Computed properties of Fe3Pt2PdNi2 (Pmmm)

The starting structure is that of Fe3Pt2Ni3 (Pmmm), with 1/3 of the Ni replaced by Pd in one ordered arrangement.

We optimised the atoms and lattice with plane-wave PBEsol in VASP, keeping the symmetry. For comparison we relaxed it with the machine-learned potential SevenNet-0.

Computing times, on virtual CPUs of a shared Intel Xeon server
Method | k-points | One run
PBEsol (VASP) | 9×10×5 | not given
r2SCAN-L (VASP) | 9×10×5 | not given
r2SCAN (VASP) | 9×10×5 | not given
SevenNet-0 | n/a | under 1 s on 1 CPU
PBEsol+DMFT (w2dynamics) | 10×10×6 | 17 min on 16 CPUs
One run is the wall time to compute the 8-atom cell from scratch, at fixed geometry with those k-points, plus any analysis of its bands, orbitals and charges, which differs between methods. DMFT's k-points and times are for primitive cells, which can have fewer atoms, and one run covers its bands and all the iterations of its loop.

The anisotropy is the energy with the spins across an axis, as a mean over such directions, less that with them along it. Here that axis is the orthorhombic axis of 7.41 Å. It is the spin-orbit part alone, with no dipolar or shape energy, for a perfectly ordered crystal at 0 K, from the magnetic force theorem on a finer k-mesh than the one listed (in the first method, 17×18×9). In tests on 17 metals, PBEsol gave the measured sign for 16, but came within a factor of two for only 10. Bulk Fe3Pt2PdNi2 was computed with parallel spins. At its relaxed geometry under PBEsol, the lower of two antiparallel starts ends about 20 meV per magnetic atom higher, and no other order was tried.

Property | Method and value
Formation energy (eV/atom) | PBEsol gives −0.138, SevenNet-0 gives −0.071
Spin moment per atom (μB) | PBEsol gives 1.38
Volume per atom (Å³) | PBEsol gives 12.60, SevenNet-0 gives 12.44
Magnetocrystalline anisotropy (positive for an easy axis), in meV/atom | PBEsol gives 0.015

It has no band gap in PBEsol, and the states at the Fermi level are mainly Fe d and Ni d. Dynamical mean-field theory (PBEsol+DMFT in w2dynamics; U = 6.6 eV and J = 0.82 eV on Fe d; U = 8.5 eV and J = 0.93 eV on Ni d; U = 5.1 eV and J = 0.7 eV on Pd d) describes the paramagnet at 600 K. Such results depend on U and J. The paramagnet is a bad metal, in which d electrons of Fe scatter too strongly to form quasiparticles, so it has no mass enhancement. It has unscreened d moments of up to 2.6 μB.

At 0 K, SevenNet-0 finds it unstable, with imaginary vibration in a supercell of 64 atoms (down to 47i cm⁻¹).

data_Fe3Pt2PdNi2
_symmetry_space_group_name_H-M 'Pmmm'
_symmetry_Int_Tables_number 47
_cell_length_a 3.655
_cell_length_b 3.722
_cell_length_c 7.408
_cell_angle_alpha 90
_cell_angle_beta 90
_cell_angle_gamma 90
loop_
_atom_site_label
_atom_site_fract_x
_atom_site_fract_y
_atom_site_fract_z
Fe1 0.5 0.5 0.2606
Fe2 0.5 0 0.5
Ni1 0.5 0 0
Ni2 0 0.5 0.5
Pd1 0 0.5 0
Pt1 0 0 0.2578